Relaxed structures from a DFT study of Pb on Ge's site in Ge (Fd-3m); neutral

They can include metastable forms, forms that only their symmetry keeps from distorting, and reference structures, such as a clean host or a free molecule. Many lattices were held, and may come from another functional.

A supercell with the defect (63 Ge and 1 Pb atoms), relaxed in r2SCAN:
64
Lattice="0 0 11.3609 0 -11.3609 0 11.3609 0 0" pbc="T T T"
Pb 0.71 -10.65 0.709
Ge 6.39 -10.651 0.709
Ge 3.58 -7.782 0.706
Ge 9.201 -7.781 0.711
Ge 0.711 -4.971 0.709
Ge 6.39 -4.971 0.711
Ge 3.58 -2.16 0.712
Ge 9.202 -2.159 0.706
Ge 4.97 -9.231 2.13
Ge 2.128 -6.389 2.129
Ge 7.795 -6.374 2.132
Ge 4.986 -3.564 2.132
Ge 10.652 -3.55 2.129
Ge 7.809 -0.708 2.129
Ge 10.549 -9.128 2.23
Ge 2.23 -0.809 2.23
Ge 3.551 -4.972 3.55
Ge 3.58 -10.655 3.579
Ge 9.201 -10.649 3.578
Ge 0.708 -7.782 3.579
Ge 6.39 -7.811 3.55
Ge 9.231 -4.969 3.55
Ge 0.714 -2.16 3.578
Ge 6.393 -2.131 3.55
Ge 2.129 -9.232 4.971
Ge 7.794 -9.23 4.987
Ge 4.969 -6.39 4.97
Ge 10.65 -6.374 4.987
Ge 2.131 -3.565 4.986
Ge 7.811 -3.549 4.97
Ge 4.986 -0.711 4.987
Ge 10.652 -0.708 4.97
Ge 0.71 -10.652 6.389
Ge 6.39 -10.651 6.39
Ge 3.551 -7.811 6.388
Ge 9.23 -7.811 6.391
Ge 0.711 -4.971 6.39
Ge 6.391 -4.971 6.39
Ge 3.551 -2.132 6.391
Ge 9.231 -2.131 6.388
Ge 4.985 -9.229 7.796
Ge 10.651 -9.232 7.81
Ge 2.131 -6.375 7.795
Ge 7.811 -6.39 7.812
Ge 10.65 -3.565 7.796
Ge 4.969 -3.549 7.812
Ge 2.128 -0.708 7.81
Ge 7.794 -0.71 7.795
Ge 9.201 -10.654 9.201
Ge 3.579 -10.649 9.2
Ge 0.713 -7.782 9.2
Ge 6.392 -7.81 9.229
Ge 3.551 -4.97 9.23
Ge 9.23 -4.972 9.229
Ge 0.708 -2.16 9.201
Ge 6.389 -2.131 9.23
Ge 2.229 -9.129 10.55
Ge 10.55 -0.809 10.55
Ge 7.809 -9.231 10.652
Ge 4.986 -6.374 10.651
Ge 10.652 -6.389 10.651
Ge 2.129 -3.55 10.652
Ge 7.794 -3.566 10.652
Ge 4.97 -0.708 10.652

A supercell with the defect (215 Ge and 1 Pb atoms), relaxed in r2SCAN:
216
Lattice="0 0 17.0413 0 -17.0413 0 17.0413 0 0" pbc="T T T"
Pb 0.707 -16.329 0.712
Ge 6.396 -16.332 0.709
Ge 12.067 -16.332 0.709
Ge 3.587 -13.456 0.704
Ge 9.231 -13.49 0.709
Ge 14.876 -13.457 0.713
Ge 0.711 -10.647 0.709
Ge 6.408 -10.634 0.71
Ge 12.055 -10.635 0.709
Ge 3.552 -7.811 0.709
Ge 9.231 -7.811 0.71
Ge 14.91 -7.812 0.709
Ge 0.71 -4.977 0.709
Ge 6.407 -4.987 0.709
Ge 12.055 -4.988 0.71
Ge 3.584 -2.164 0.711
Ge 14.876 -2.167 0.704
Ge 9.231 -2.133 0.709
Ge 4.972 -14.913 2.129
Ge 10.649 -14.909 2.132
Ge 2.128 -12.068 2.128
Ge 7.811 -12.068 2.132
Ge 13.464 -12.044 2.133
Ge 4.971 -9.229 2.131
Ge 10.643 -9.222 2.133
Ge 16.33 -9.229 2.132
Ge 2.131 -6.391 2.133
Ge 7.817 -6.397 2.133
Ge 13.489 -6.391 2.131
Ge 4.995 -3.574 2.131
Ge 10.649 -3.551 2.132
Ge 16.333 -3.552 2.128
Ge 7.812 -0.711 2.132
Ge 13.488 -0.708 2.128
Ge 16.222 -14.802 2.239
Ge 2.234 -0.813 2.235
Ge 6.391 -13.492 3.549
Ge 3.551 -10.651 3.549
Ge 14.912 -4.971 3.549
Ge 12.072 -2.131 3.549
Ge 3.587 -16.337 3.585
Ge 9.232 -16.332 3.551
Ge 14.876 -16.328 3.585
Ge 0.707 -13.457 3.585
Ge 12.067 -13.489 3.553
Ge 9.231 -10.65 3.551
Ge 14.91 -10.647 3.552
Ge 0.711 -7.811 3.551
Ge 6.392 -7.812 3.551
Ge 12.071 -7.811 3.551
Ge 3.554 -4.975 3.552
Ge 9.232 -4.972 3.552
Ge 0.715 -2.167 3.584
Ge 6.396 -2.134 3.552
Ge 2.128 -14.913 4.973
Ge 7.811 -14.91 4.973
Ge 13.464 -14.908 4.997
Ge 4.97 -12.07 4.971
Ge 10.648 -12.068 4.973
Ge 16.329 -12.044 4.997
Ge 2.13 -9.229 4.973
Ge 7.81 -9.23 4.972
Ge 13.489 -9.228 4.973
Ge 4.972 -6.392 4.973
Ge 10.651 -6.39 4.972
Ge 16.33 -6.391 4.972
Ge 2.131 -3.576 4.998
Ge 7.812 -3.552 4.973
Ge 13.491 -3.549 4.971
Ge 4.997 -0.711 4.998
Ge 10.649 -0.71 4.973
Ge 16.333 -0.708 4.973
Ge 0.711 -16.332 6.394
Ge 6.408 -16.331 6.407
Ge 12.055 -16.332 6.406
Ge 3.551 -13.492 6.39
Ge 9.231 -13.49 6.391
Ge 14.909 -13.489 6.394
Ge 6.391 -10.651 6.39
Ge 12.071 -10.651 6.39
Ge 0.711 -10.635 6.407
Ge 3.553 -7.812 6.391
Ge 9.232 -7.811 6.39
Ge 14.91 -7.811 6.391
Ge 0.71 -4.988 6.406
Ge 6.392 -4.972 6.391
Ge 12.072 -4.971 6.39
Ge 3.554 -2.134 6.395
Ge 9.232 -2.133 6.391
Ge 14.912 -2.13 6.39
Ge 4.972 -14.91 7.813
Ge 10.643 -14.908 7.819
Ge 16.329 -14.909 7.813
Ge 2.13 -12.068 7.813
Ge 7.81 -12.069 7.811
Ge 13.489 -12.068 7.813
Ge 4.971 -9.23 7.811
Ge 10.65 -9.23 7.811
Ge 16.328 -9.222 7.819
Ge 2.132 -6.397 7.819
Ge 7.81 -6.39 7.811
Ge 13.489 -6.39 7.811
Ge 4.972 -3.552 7.814
Ge 10.65 -3.551 7.811
Ge 16.33 -3.551 7.812
Ge 2.131 -0.711 7.813
Ge 7.818 -0.712 7.82
Ge 13.488 -0.71 7.812
Ge 3.552 -16.332 9.23
Ge 9.231 -16.331 9.23
Ge 14.91 -16.332 9.23
Ge 0.711 -13.49 9.23
Ge 6.393 -13.49 9.229
Ge 12.071 -13.49 9.231
Ge 3.553 -10.65 9.229
Ge 9.232 -10.651 9.23
Ge 14.91 -10.65 9.231
Ge 0.711 -7.811 9.23
Ge 6.392 -7.811 9.23
Ge 12.071 -7.811 9.23
Ge 3.553 -4.972 9.231
Ge 9.231 -4.972 9.23
Ge 14.91 -4.972 9.229
Ge 0.711 -2.133 9.23
Ge 6.392 -2.133 9.231
Ge 12.07 -2.133 9.229
Ge 2.131 -14.909 10.65
Ge 7.817 -14.908 10.644
Ge 13.489 -14.91 10.65
Ge 4.972 -12.068 10.649
Ge 16.33 -12.069 10.65
Ge 2.132 -9.222 10.644
Ge 16.328 -6.397 10.644
Ge 13.488 -3.553 10.649
Ge 10.642 -0.712 10.644
Ge 16.328 -0.712 10.649
Ge 10.651 -12.069 10.652
Ge 7.81 -9.23 10.651
Ge 13.489 -9.231 10.652
Ge 4.971 -6.389 10.652
Ge 10.65 -6.391 10.651
Ge 2.13 -3.551 10.651
Ge 7.81 -3.551 10.652
Ge 4.971 -0.71 10.65
Ge 0.71 -16.332 12.064
Ge 6.407 -16.333 12.055
Ge 12.054 -16.331 12.053
Ge 3.554 -13.489 12.066
Ge 9.232 -13.49 12.069
Ge 14.912 -13.492 12.07
Ge 6.392 -10.65 12.069
Ge 12.072 -10.651 12.07
Ge 0.71 -10.636 12.053
Ge 3.553 -7.81 12.069
Ge 9.231 -7.811 12.07
Ge 14.91 -7.812 12.069
Ge 0.711 -4.987 12.054
Ge 6.391 -4.971 12.07
Ge 12.071 -4.972 12.069
Ge 3.551 -2.131 12.07
Ge 9.23 -2.133 12.069
Ge 14.908 -2.135 12.066
Ge 4.995 -14.91 13.467
Ge 10.649 -14.91 13.49
Ge 16.333 -14.913 13.489
Ge 7.812 -12.068 13.489
Ge 13.491 -12.071 13.492
Ge 2.131 -12.044 13.465
Ge 4.972 -9.227 13.489
Ge 10.65 -9.23 13.49
Ge 16.33 -9.229 13.49
Ge 2.13 -6.391 13.49
Ge 7.809 -6.39 13.49
Ge 13.488 -6.393 13.489
Ge 10.647 -3.553 13.489
Ge 16.33 -3.575 13.466
Ge 4.97 -3.549 13.492
Ge 2.127 -0.707 13.489
Ge 7.811 -0.71 13.49
Ge 13.462 -0.711 13.464
Ge 3.584 -16.329 14.877
Ge 9.231 -16.332 14.909
Ge 14.875 -16.337 14.874
Ge 0.715 -13.457 14.874
Ge 6.396 -13.489 14.907
Ge 12.071 -13.492 14.911
Ge 9.232 -10.65 14.909
Ge 14.912 -10.652 14.911
Ge 3.554 -10.647 14.907
Ge 0.711 -7.811 14.909
Ge 6.392 -7.81 14.909
Ge 12.071 -7.812 14.908
Ge 3.551 -4.971 14.911
Ge 9.23 -4.972 14.909
Ge 14.908 -4.975 14.906
Ge 0.709 -2.164 14.877
Ge 6.391 -2.131 14.911
Ge 12.066 -2.135 14.906
Ge 2.233 -14.806 16.228
Ge 16.225 -0.814 16.227
Ge 7.812 -14.909 16.33
Ge 13.488 -14.913 16.333
Ge 10.649 -12.068 16.331
Ge 16.333 -12.069 16.333
Ge 4.997 -12.043 16.33
Ge 2.131 -9.228 16.33
Ge 7.818 -9.221 16.33
Ge 13.488 -9.229 16.331
Ge 4.971 -6.391 16.331
Ge 10.642 -6.398 16.329
Ge 16.328 -6.392 16.33
Ge 2.127 -3.552 16.334
Ge 7.811 -3.551 16.331
Ge 13.462 -3.577 16.33
Ge 4.972 -0.707 16.334
Ge 10.648 -0.712 16.33

A supercell with the defect (63 Ge and 1 Pb atoms), relaxed in HSE06 with r2SCAN's correction to the forces for the k-mesh:
64
Lattice="0 0 11.3504 0 -11.3504 0 11.3504 0 0" pbc="T T T"
Pb 0.71 -10.642 0.708
Ge 6.385 -10.642 0.708
Ge 3.577 -7.776 0.706
Ge 9.194 -7.776 0.71
Ge 0.71 -4.967 0.708
Ge 6.385 -4.966 0.709
Ge 3.576 -2.158 0.711
Ge 9.194 -2.158 0.706
Ge 4.966 -9.223 2.128
Ge 2.126 -6.384 2.127
Ge 7.788 -6.368 2.13
Ge 4.98 -3.561 2.13
Ge 10.642 -3.547 2.127
Ge 7.801 -0.708 2.127
Ge 10.542 -9.124 2.227
Ge 2.226 -0.806 2.226
Ge 6.384 -7.803 3.546
Ge 3.548 -4.968 3.546
Ge 9.223 -4.965 3.547
Ge 6.386 -2.129 3.547
Ge 3.577 -10.644 3.575
Ge 9.193 -10.64 3.574
Ge 0.707 -7.776 3.575
Ge 0.713 -2.158 3.574
Ge 2.126 -9.223 4.967
Ge 7.788 -9.22 4.982
Ge 4.964 -6.384 4.965
Ge 10.64 -6.368 4.982
Ge 2.129 -3.561 4.981
Ge 7.803 -3.545 4.966
Ge 4.98 -0.709 4.982
Ge 10.641 -0.708 4.966
Ge 0.71 -10.642 6.383
Ge 6.385 -10.641 6.384
Ge 3.548 -7.804 6.382
Ge 9.223 -7.803 6.385
Ge 0.711 -4.966 6.384
Ge 6.385 -4.967 6.383
Ge 3.548 -2.129 6.385
Ge 9.222 -2.129 6.382
Ge 4.98 -9.22 7.789
Ge 10.642 -9.223 7.803
Ge 2.129 -6.368 7.789
Ge 7.803 -6.385 7.804
Ge 10.639 -3.562 7.788
Ge 4.964 -3.546 7.805
Ge 2.126 -0.708 7.803
Ge 7.787 -0.709 7.788
Ge 3.576 -10.64 9.192
Ge 9.194 -10.644 9.192
Ge 0.713 -7.776 9.192
Ge 6.386 -7.803 9.221
Ge 3.548 -4.965 9.221
Ge 9.222 -4.968 9.221
Ge 0.707 -2.158 9.192
Ge 6.384 -2.129 9.22
Ge 2.225 -9.123 10.543
Ge 10.541 -0.806 10.544
Ge 7.801 -9.223 10.643
Ge 4.98 -6.368 10.641
Ge 10.641 -6.384 10.642
Ge 7.787 -3.562 10.641
Ge 2.126 -3.547 10.643
Ge 4.965 -0.708 10.642

A supercell with the defect (63 Ge and 1 Pb atoms), relaxed in PBEsol with r2SCAN's correction to the forces for the k-mesh:
64
Lattice="0 0 11.4023 0 -11.4023 0 11.4023 0 0" pbc="T T T"
Pb 0.714 -10.69 0.712
Ge 6.414 -10.691 0.711
Ge 3.594 -7.811 0.71
Ge 9.235 -7.812 0.713
Ge 0.713 -4.991 0.711
Ge 6.416 -4.988 0.713
Ge 3.592 -2.169 0.712
Ge 9.236 -2.168 0.709
Ge 4.989 -9.265 2.138
Ge 2.136 -6.413 2.137
Ge 7.824 -6.397 2.14
Ge 5.002 -3.577 2.139
Ge 10.691 -3.563 2.136
Ge 7.837 -0.712 2.137
Ge 10.589 -9.164 2.237
Ge 2.236 -0.81 2.237
Ge 3.594 -10.692 3.592
Ge 9.235 -10.689 3.59
Ge 0.711 -7.811 3.592
Ge 6.415 -7.839 3.562
Ge 3.564 -4.991 3.562
Ge 9.266 -4.988 3.563
Ge 0.716 -2.168 3.59
Ge 6.415 -2.139 3.563
Ge 2.136 -9.265 4.99
Ge 7.824 -9.261 5.005
Ge 4.987 -6.414 4.988
Ge 10.689 -6.396 5.005
Ge 2.139 -3.577 5.004
Ge 7.838 -3.562 4.988
Ge 5.004 -0.711 5.006
Ge 10.689 -0.711 4.988
Ge 0.713 -10.691 6.411
Ge 6.415 -10.688 6.413
Ge 3.564 -7.839 6.411
Ge 9.266 -7.839 6.414
Ge 0.715 -4.988 6.413
Ge 6.414 -4.989 6.412
Ge 3.565 -2.139 6.414
Ge 9.264 -2.139 6.411
Ge 5.002 -9.262 7.825
Ge 10.69 -9.265 7.838
Ge 2.139 -6.397 7.825
Ge 7.838 -6.414 7.84
Ge 4.987 -3.562 7.84
Ge 10.687 -3.578 7.824
Ge 2.135 -0.712 7.838
Ge 7.822 -0.713 7.824
Ge 3.591 -10.69 9.233
Ge 9.236 -10.692 9.234
Ge 0.716 -7.811 9.233
Ge 0.711 -2.168 9.234
Ge 6.415 -7.839 9.263
Ge 3.565 -4.988 9.264
Ge 9.264 -4.991 9.262
Ge 6.413 -2.139 9.263
Ge 2.236 -9.165 10.592
Ge 10.59 -0.809 10.592
Ge 7.836 -9.265 10.691
Ge 5.004 -6.396 10.691
Ge 10.689 -6.414 10.69
Ge 2.134 -3.563 10.691
Ge 7.823 -3.578 10.689
Ge 4.987 -0.711 10.691
